Relaxed structures: CaPbTi2O6

In CaPbTi2O6, every Ti atom was replaced by Zr, Sn or Hf. Each began in the structure of CaPbTi2O6, and the atoms and the lattice relaxed within its symmetry.

CaPbSn2O6 (P4/mmm), held on the lattice of CaPbTi2O6, relaxed in PBEsol (VASP):
{"group": "P4/mmm", "cell": {"a": 5.494, "c": 3.882}, "sites": [["Ca", "1c", 0.5, 0.5, 0], ["O", "2f", 0, 0.5, 0], ["O", "4k", 0.2583, 0.2583, 0.5], ["Pb", "1a", 0, 0, 0], ["Sn", "2e", 0, 0.5, 0.5]]}
